Relaxed structures: ZrSnPt2S8

One point defect at a time was put into ZrSnPt2S8: Sn-on-S antisite (site 2 of 4); Pt-on-S antisite (site 2 of 4); S vacancy (site 4 of 4). The perfect cell has 36 atoms. Its lattice was held, and the atoms relaxed.

ZrSnPt2S8 (P-3m1), relaxed in r2SCAN+D3(BJ) (VASP):
{"group": "P-3m1", "cell": {"a": 3.598, "c": 22.154}, "sites": [["Pt", "2c", 0, 0, 0.2513], ["S", "2d", "1/3", "2/3", 0.0669], ["S", "2d", "1/3", "2/3", 0.3054], ["S", "2d", "1/3", "2/3", 0.5666], ["S", "2d", "1/3", "2/3", 0.8028], ["Sn", "1a", 0, 0, 0], ["Zr", "1b", 0, 0, 0.5]]}

ZrSnPt2S8 (P-3m1), relaxed in rev-vdW-DF2 (VASP):
{"group": "P-3m1", "cell": {"a": 3.616, "c": 21.816}, "sites": [["Pt", "2c", 0, 0, 0.2509], ["S", "2d", "1/3", "2/3", 0.1957], ["S", "2d", "1/3", "2/3", 0.4321], ["S", "2d", "1/3", "2/3", 0.6939], ["S", "2d", "1/3", "2/3", 0.9308], ["Sn", "1a", 0, 0, 0], ["Zr", "1b", 0, 0, 0.5]]}

A neutral Sn-on-S antisite (site 2 of 4) in ZrSnPt2S8 (P-3m1), 36-atom cell, spin-polarized, relaxed in r2SCAN+D3(BJ) (VASP):
36
Lattice="5.3967 3.1158 0 5.3967 -3.1158 0 0 0 -22.1539" pbc="T T T"
S 8.404 -1.065 -20.73
S 6.879 1.576 -20.73
Sn 5.826 -0.792 -19.935
S 3.607 -2.073 -17.668
S 1.79 1.018 -17.656
S 5.375 1.039 -17.656
Pt 7.196 -0.001 -16.467
Pt 5.39 -3.112 -16.444
Pt 3.599 -0.009 -16.444
S 8.984 -1.037 -15.262
S 7.193 2.066 -15.262
S 5.41 -1.032 -15.239
S 3.604 -2.075 -12.543
S 1.804 1.04 -12.543
S 5.402 1.041 -12.543
Zr 0.006 0.002 -11.062
Zr 3.604 0.002 -11.062
Zr 7.202 0.002 -11.062
S 1.806 -1.037 -9.592
S 5.404 -1.036 -9.592
S 3.604 2.08 -9.592
S 3.612 -2.071 -6.854
S 1.811 1.037 -6.851
S 5.403 1.048 -6.851
Pt 0.01 0.005 -5.653
Pt 3.608 0.005 -5.653
Pt 7.208 0.005 -5.665
S 1.808 -1.04 -4.462
S 5.417 -1.028 -4.461
S 8.999 -1.033 -4.462
S 3.717 -2.01 -1.836
S 1.866 0.921 -1.65
S 5.33 1.153 -1.65
Sn 7.33 0.076 -0.632
Sn 5.42 -3.026 -0.028
Sn 3.688 -0.027 -0.028

A neutral Sn-on-S antisite (site 2 of 4) in ZrSnPt2S8 (P-3m1), 36-atom cell, spin-polarized, relaxed in rev-vdW-DF2 (VASP):
36
Lattice="5.4238 3.1314 0 5.4238 -3.1314 0 0 0 -21.8157" pbc="T T T"
S 8.456 -1.064 -20.41
S 6.923 1.59 -20.41
Sn 5.878 -0.783 -19.61
S 3.634 -2.079 -17.389
S 1.808 1.024 -17.368
S 5.408 1.051 -17.368
Pt 5.425 -3.122 -16.154
Pt 3.626 -0.006 -16.154
Pt 7.24 0.003 -16.178
S 9.036 -1.038 -14.965
S 7.237 2.08 -14.965
S 5.444 -1.033 -14.946
S 3.622 -2.085 -12.371
S 1.814 1.045 -12.371
S 5.429 1.046 -12.371
Zr 0.007 0.002 -10.882
Zr 3.623 0.003 -10.882
Zr 7.239 0.003 -10.881
S 1.816 -1.041 -9.406
S 5.431 -1.041 -9.406
S 3.623 2.091 -9.406
S 3.627 -2.083 -6.774
S 1.819 1.041 -6.77
S 5.428 1.053 -6.77
Pt 0.008 0.004 -5.566
Pt 3.624 0.003 -5.566
Pt 7.242 0.004 -5.579
S 1.814 -1.047 -4.372
S 5.443 -1.034 -4.37
S 9.041 -1.039 -4.372
S 3.727 -2.025 -1.919
S 1.864 0.911 -1.722
S 5.338 1.156 -1.722
Sn 7.35 0.067 -0.693
Sn 5.423 -3.046 -0.073
Sn 3.691 -0.045 -0.073

A neutral Pt-on-S antisite (site 2 of 4) in ZrSnPt2S8 (P-3m1), 36-atom cell, relaxed in r2SCAN+D3(BJ) (VASP):
{"group": "P31m", "cell": {"a": 6.232, "c": 22.154}, "sites": [["Pt", "1a", 0, 0, 0.0862], ["Pt", "3c", 0, 0.6666, 0.2409], ["Pt", "3c", 0, 0.6667, 0.7521], ["S", "1a", 0, 0, 0.2949], ["S", "1a", 0, 0, 0.5626], ["S", "1a", 0, 0, 0.8065], ["S", "2b", "1/3", "2/3", 0.077], ["S", "2b", "1/3", "2/3", 0.2953], ["S", "2b", "1/3", "2/3", 0.5626], ["S", "2b", "1/3", "2/3", 0.8065], ["S", "3c", 0, 0.3234, 0.1859], ["S", "3c", 0, 0.3333, 0.429], ["S", "3c", 0, 0.3334, 0.6978], ["S", "3c", 0, 0.3392, 0.9431], ["Sn", "3c", 0, 0.6757, 0.0108], ["Zr", "3c", 0, 0.6667, 0.496]]}

A neutral Pt-on-S antisite (site 2 of 4) in ZrSnPt2S8 (P-3m1), 36-atom cell, relaxed in rev-vdW-DF2 (VASP):
{"group": "P31m", "cell": {"a": 6.263, "c": 21.816}, "sites": [["Pt", "1a", 0, 0, 0.9117], ["Pt", "3c", 0, "1/3", 0.2472], ["Pt", "3c", 0, 0.3336, 0.7594], ["S", "1a", 0, 0, 0.1917], ["S", "1a", 0, 0, 0.4361], ["S", "1a", 0, 0, 0.7044], ["S", "2b", "1/3", "2/3", 0.1918], ["S", "2b", "1/3", "2/3", 0.4362], ["S", "2b", "1/3", "2/3", 0.7039], ["S", "2b", "1/3", "2/3", 0.921], ["S", "3c", 0, 0.6602, 0.0593], ["S", "3c", 0, 0.6666, 0.3027], ["S", "3c", 0, 0.6667, 0.5723], ["S", "3c", 0, 0.6787, 0.816], ["Sn", "3c", 0, 0.324, 0.9893], ["Zr", "3c", 0, 0.3333, 0.504]]}

A neutral S vacancy (site 4 of 4) in ZrSnPt2S8 (P-3m1), 36-atom cell, relaxed in r2SCAN+D3(BJ) (VASP):
{"group": "P31m", "cell": {"a": 6.232, "c": 22.154}, "sites": [["Pt", "3c", 0, 0.6667, 0.7485], ["Pt", "3c", 0, 0.6712, 0.2502], ["S", "1a", 0, 0, 0.0697], ["S", "1a", 0, 0, 0.5642], ["S", "1a", 0, 0, 0.8027], ["S", "2b", "1/3", "2/3", 0.0695], ["S", "2b", "1/3", "2/3", 0.3047], ["S", "2b", "1/3", "2/3", 0.5642], ["S", "2b", "1/3", "2/3", 0.8027], ["S", "3c", 0, 0.3247, 0.1992], ["S", "3c", 0, 0.3328, 0.4308], ["S", "3c", 0, 0.333, 0.9355], ["S", "3c", 0, 0.3333, 0.6943], ["Sn", "3c", 0, 0.6664, 0.0024], ["Zr", "3c", 0, 0.6666, 0.4975]]}

A neutral S vacancy (site 4 of 4) in ZrSnPt2S8 (P-3m1), 36-atom cell, relaxed in rev-vdW-DF2 (VASP):
{"group": "P31m", "cell": {"a": 6.263, "c": 21.816}, "sites": [["Pt", "3c", 0, 0.3275, 0.751], ["Pt", "3c", 0, 0.3333, 0.251], ["S", "1a", 0, 0, 0.1958], ["S", "1a", 0, 0, 0.4341], ["S", "1a", 0, 0, 0.9274], ["S", "2b", "1/3", "2/3", 0.1958], ["S", "2b", "1/3", "2/3", 0.4342], ["S", "2b", "1/3", "2/3", 0.6954], ["S", "2b", "1/3", "2/3", 0.928], ["S", "3c", 0, 0.6667, 0.3064], ["S", "3c", 0, 0.6671, 0.5701], ["S", "3c", 0, 0.6671, 0.0664], ["S", "3c", 0, 0.6746, 0.8032], ["Sn", "3c", 0, 0.3337, 0.9972], ["Zr", "3c", 0, 0.3334, 0.5022]]}
